Relaxed structures: ZrAu2In

One point defect at a time was put into ZrAu2In: Au-on-Zr antisite; In vacancy; Au vacancy. The perfect cell has 32 atoms. Its lattice was held, and the atoms relaxed.

ZrAu2In (Fm-3m), relaxed in r2SCAN:
{"group": "Fm-3m", "cell": {"a": 6.769}, "sites": [["Au", "8c", 0.25, 0.25, 0.25], ["In", "4b", 0, 0, 0.5], ["Zr", "4a", 0, 0, 0]]}

A neutral Au-on-Zr antisite in ZrAu2In (Fm-3m), 32-atom cell, relaxed in r2SCAN:
{"group": "Fm-3m", "cell": {"a": 13.539}, "sites": [["Au", "4a", 0, 0, 0], ["Au", "32f", 0.1241, 0.1241, 0.3759], ["Au", "32f", 0.1268, 0.1268, 0.1268], ["In", "8c", 0.25, 0.25, 0.25], ["In", "24e", 0, 0, 0.2444], ["Zr", "4b", 0, 0, 0.5], ["Zr", "24d", 0, 0.25, 0.25]]}

A neutral Au-on-Zr antisite in ZrAu2In (Fm-3m), 32-atom cell, relaxed in PBEsol:
{"group": "Fm-3m", "cell": {"a": 13.436}, "sites": [["Au", "4a", 0, 0, 0], ["Au", "32f", 0.1244, 0.1244, 0.3756], ["Au", "32f", 0.1261, 0.1261, 0.1261], ["In", "8c", 0.25, 0.25, 0.25], ["In", "24e", 0, 0, 0.2456], ["Zr", "4b", 0, 0, 0.5], ["Zr", "24d", 0, 0.25, 0.25]]}

A neutral In vacancy in ZrAu2In (Fm-3m), 32-atom cell, relaxed in r2SCAN:
{"group": "Fm-3m", "cell": {"a": 13.539}, "sites": [["Au", "32f", 0.111, 0.111, 0.389], ["Au", "32f", 0.1293, 0.1293, 0.1293], ["In", "4a", 0, 0, 0], ["In", "24d", 0, 0.25, 0.25], ["Zr", "8c", 0.25, 0.25, 0.25], ["Zr", "24e", 0, 0, 0.2442]]}

A neutral In vacancy in ZrAu2In (Fm-3m), 32-atom cell, relaxed in PBEsol:
{"group": "Fm-3m", "cell": {"a": 13.436}, "sites": [["Au", "32f", 0.1113, 0.1113, 0.3887], ["Au", "32f", 0.129, 0.129, 0.129], ["In", "4a", 0, 0, 0], ["In", "24d", 0, 0.25, 0.25], ["Zr", "8c", 0.25, 0.25, 0.25], ["Zr", "24e", 0, 0, 0.2439]]}

A neutral Au vacancy in ZrAu2In (Fm-3m), 32-atom cell, relaxed in r2SCAN:
{"group": "F-43m", "cell": {"a": 13.539}, "sites": [["Au", "4b", 0, 0, 0.5], ["Au", "4c", 0.25, 0.25, 0.25], ["Au", "4d", 0.25, 0.25, 0.75], ["Au", "24f", 0, 0, 0.2413], ["Au", "24g", 0.0035, 0.25, 0.75], ["In", "16e", 0.1216, 0.1216, 0.8784], ["In", "16e", 0.1249, 0.1249, 0.3751], ["Zr", "16e", 0.1236, 0.1236, 0.6236], ["Zr", "16e", 0.1255, 0.1255, 0.1255]]}

A neutral Au vacancy in ZrAu2In (Fm-3m), 32-atom cell, relaxed in PBEsol:
{"group": "F-43m", "cell": {"a": 13.436}, "sites": [["Au", "4b", 0, 0, 0.5], ["Au", "4c", 0.25, 0.25, 0.25], ["Au", "4d", 0.25, 0.25, 0.75], ["Au", "24f", 0, 0, 0.2432], ["Au", "24g", 0.0033, 0.25, 0.75], ["In", "16e", 0.121, 0.121, 0.879], ["In", "16e", 0.1251, 0.3749, 0.1251], ["Zr", "16e", 0.1238, 0.1238, 0.6238], ["Zr", "16e", 0.1252, 0.1252, 0.1252]]}
